Relaxed structures: Cu2CdSnO4

Hydrostatic pressure was applied to Cu2CdSnO4. The atoms and the lattice relaxed at each pressure.

Cu2CdSnO4 (P-3m1), at 5 GPa, spin-polarized, relaxed in PBEsol:
{"group": "P-3m1", "cell": {"a": 3.327, "c": 11.453}, "sites": [["Cd", "1a", 0, 0, 0], ["Cu", "2d", "1/3", "2/3", 0.2502], ["O", "2d", "1/3", "2/3", 0.0986], ["O", "2d", "1/3", "2/3", 0.4106], ["Sn", "1b", 0, 0, 0.5]]}

Cu2CdSnO4 (P-3m1), at 10 GPa, spin-polarized, relaxed in PBEsol:
{"group": "P-3m1", "cell": {"a": 3.258, "c": 11.476}, "sites": [["Cd", "1a", 0, 0, 0], ["Cu", "2d", "1/3", "2/3", 0.2503], ["O", "2d", "1/3", "2/3", 0.0997], ["O", "2d", "1/3", "2/3", 0.4096], ["Sn", "1b", 0, 0, 0.5]]}

Cu2CdSnO4 (P-3m1), at 15 GPa, spin-polarized, relaxed in PBEsol:
{"group": "P-3m1", "cell": {"a": 3.196, "c": 11.513}, "sites": [["Cd", "1a", 0, 0, 0], ["Cu", "2d", "1/3", "2/3", 0.2502], ["O", "2d", "1/3", "2/3", 0.1008], ["O", "2d", "1/3", "2/3", 0.4083], ["Sn", "1b", 0, 0, 0.5]]}

Cu2CdSnO4 (P-3m1), at 20 GPa, spin-polarized, relaxed in PBEsol:
{"group": "P-3m1", "cell": {"a": 3.138, "c": 11.562}, "sites": [["Cd", "1a", 0, 0, 0], ["Cu", "2d", "1/3", "2/3", 0.2502], ["O", "2d", "1/3", "2/3", 0.102], ["O", "2d", "1/3", "2/3", 0.4069], ["Sn", "1b", 0, 0, 0.5]]}
